Crystal record: RbK3V2F12 (P-4m2)

The starting structure is that of RbK3Mn2F12 (P-4m2), with Mn replaced by V, Rb replaced by K, and the K on one of its sites replaced by Rb.

VASP relaxed the atoms and the lattice in PBE+U, with PBE PAW potentials (F, K_sv, V_pv, Rb_sv), a 520 eV cutoff, Gaussian smearing of 0.05 eV, U = 3.25 eV on V d and 4×4×3 k-points along the computed cell's own vectors. r2SCAN was run once at that geometry, with no U, from the same starting spins. The spins are collinear and spin–orbit coupling is left out, so no moment has an orbital part. An atom's moment is the part within a sphere round it, so the atoms' moments needn't add up to the cell's. In a test, such moments on V to Ni lay typically 0.2 to 0.4 μB from measured ordered moments. In a test, a search of spin orders like the one below ended with antiparallel spins for three in four known antiferromagnets, and with parallel ones for seven in eight ferromagnets.

Computing times, on virtual CPUs of a shared Intel Xeon server
Method | k-points | Work | Runs | Total CPU time
PBE+U (VASP) | 4×4×3 | 1 cell of 18 atoms, relaxed | 6 | 90 min
r2SCAN (VASP) | 4×4×3 | 1 cell of 18 atoms, fixed geometry | 1 | 55 min
A total includes any relaxation, mostly from another method's geometry, and further runs for band edges, spin states, other properties or references, whose cells and meshes can differ.

The PBE+U formation energy is against the pure elements, each relaxed by the same method but with no U on V. It includes the fitted corrections of Wang et al. (2021) that the Materials Project uses: −0.462 eV for each F and −1.700 eV for each V. In a test on known compounds, such values lay typically 0.05 eV per atom from measured enthalpies, and over 0.18 in one case of ten. It doesn't show whether the crystal is stable against other compounds.

The crystal is tetragonal, P-4m2 (No. 115), with a = 6.175 Å, c = 8.165 Å. These and the sites are of the conventional cell, and the computed one has 18 atoms.

Element | Site | Position | Spin moment in PBE+U (μB) | Spin moment in r2SCAN (μB)
F | 2g | 0, 1/2, 0.4818 | −0.02 | −0.03
F | 2g | 0, 1/2, 0.0304 | −0.02 | −0.03
F | 8l | 0.2165, 0.2812, 0.2565 | 0.01 | 0.01
K | 1a | 0, 0, 0 | 0.00 | 0.00
K | 1d | 0, 0, 1/2 | 0.00 | 0.00
K | 1c | 1/2, 1/2, 1/2 | 0.00 | 0.00
V | 2g | 0, 1/2, 0.2568 | 0.98 | 0.96
Rb | 1b | 1/2, 1/2, 0 | 0.00 | 0.00

Property | Method and value
Net spin moment of the 18-atom cell | PBE+U gives 2.00 μB, r2SCAN gives 2.00 μB
Formation energy | PBE+U gives −3.167 eV/atom
Volume | PBE+U gives 17.30 Å³ per atom

In PBE+U the state given has parallel spins, and a gap at the computed k-points. Its spins started with sizes of 3 μB on V. The crystal was first relaxed from a start with parallel spins, and one other pattern of signs was then tried at that geometry. The first state is the one given. The other had antiparallel spins that cancel, and lay within 1 meV per atom of V of it, above or below. So small a difference leaves the true order open. The relaxation kept the symmetry of the atoms and their starting spins. Any distortions of under 0.02 Å were then averaged out.